Crystal record: Ag10InSn (C2/m)

This crystal was derived from Ag5Sn (Cmmm) by replacing 50% of the Sn by In in an ordered pattern.

Method
Structure relaxed by r2SCAN in our DFT code. Relaxed separately: PBEsol (our DFT code), the machine-learned potential PET-OMAD-S and SCAN+rVV10 (VASP).

Computing times, on virtual CPUs of a shared AMD EPYC server
Method | k-points | One run
r2SCAN (our DFT code) | 6×6×6 | 1.8 min on 2 CPUs
PBEsol (our DFT code) | 6×6×6 | 1.8 min on 1 CPU
MS2 (VASP) | 6×6×6 | not given
SCAN+rVV10 (VASP) | 6×6×6 | not given
HSE06 (our DFT code) | 6×6×6 | 2.1 min on 12 CPUs
HISS (our DFT code) | 6×6×6 | 2.2 min on 12 CPUs
PET-OMAD-S | n/a | under 1 s on 1 CPU
One run is the wall time to compute the 12-atom cell from scratch, at fixed geometry with those k-points, plus any analysis of its bands, orbitals and charges, which differs between methods.

SCAN+rVV10 is the meta-GGA SCAN with nonlocal correlation for dispersion forces. The density of states is a broadened average over interpolated bands, and can be 20% or more from the value at the Fermi level itself.

Properties
Formation energy (eV/atom): r2SCAN gives −0.002, PBEsol gives −0.034, PET-OMAD-S gives −0.027, SCAN+rVV10 gives −0.009
Volume per atom (Å³): r2SCAN gives 18.14, PBEsol gives 17.50, PET-OMAD-S gives 17.49, SCAN+rVV10 gives 17.69
Bulk modulus (GPa): PBEsol gives 108, PET-OMAD-S gives 99
Density of states within 0.4 eV of E_F (states/eV per atom): r2SCAN gives 0.26, PBEsol gives 0.27, SCAN+rVV10 gives 0.26

It has no band gap in r2SCAN. It has none in HSE06 or HISS either.

Stability
At 0 K, r2SCAN finds no imaginary vibration at the zone centre.

Structure
The crystal is monoclinic (C2/m). Its primitive cell in extended XYZ format, in Å:
12
Lattice="4.2473 0.0006 4.2395 -4.2473 -0.0006 4.2395 2.1228 -6.0454 0" pbc="T T T"
Ag 0 0 0
Ag 0 0 4.24
Ag -2.125 -2.054 4.246
Ag 2.122 -2.053 4.233
Ag 0 -3.992 4.246
Ag 4.248 -3.992 4.233
Ag 2.129 -4.013 2.12
Ag 2.117 -4.019 6.359
Ag -0.007 -2.032 6.359
Ag 0.005 -2.027 2.12
In 2.124 0 2.12
Sn -2.124 0 2.12